NbPbSi (C2)

This crystal was derived from NbSnSi (C2; itself made from VSi2 by substitution) by replacing Sn by Pb.

How was it computed?
Structure relaxed by PBE in the program VASP. Relaxed separately: the machine-learned potential PET-OMat-S.

Computing times, on virtual CPUs of a shared server
Method | k-points | One run
PBE (VASP) | 7×7×4 | 3.2 min on 2 CPUs
r2SCAN (VASP) | 7×7×4 | 4.6 min on 4 CPUs
PET-OMat-S | n/a | under 1 s on 1 CPU
One run is the wall time to compute the 9-atom cell from scratch, at fixed geometry with those k-points, plus any analysis of its bands, orbitals and charges, which differs between methods.

The density of states is a broadened average over interpolated bands, and can be 20% or more from the value at the Fermi level itself.

What does the calculation predict?
Property | PBE | PET-OMat-S
Formation energy (eV/atom) | 0.079 | 0.103
Volume per atom (Å³) | 20.32 | 20.14
Bulk modulus (GPa) | n/a | 78
Density of states at E_F (states/eV per atom) | 0.51 | n/a

It has no band gap in PBE, and the states at the Fermi level are mainly Nb d.

What is known of its stability?
At 0 K, PET-OMat-S finds no imaginary vibration in a supercell of 72 atoms. In PBE it is unstable against its elements.

Where are the atoms?
data_NbPbSi
_symmetry_space_group_name_H-M 'C2'
_symmetry_Int_Tables_number 5
_cell_length_a 5.023
_cell_length_b 10.392
_cell_length_c 7.015
_cell_angle_alpha 90
_cell_angle_beta 92.79
_cell_angle_gamma 90
loop_
_atom_site_label
_atom_site_fract_x
_atom_site_fract_y
_atom_site_fract_z
Si1 0 0.1397 0
Si2 0.2506 0.1182 0.31
Nb1 0.244 0.2003 0.6635
Nb2 0 0.551 0
Pb1 0 0.8509 0
Pb2 0.2248 0.4107 0.3561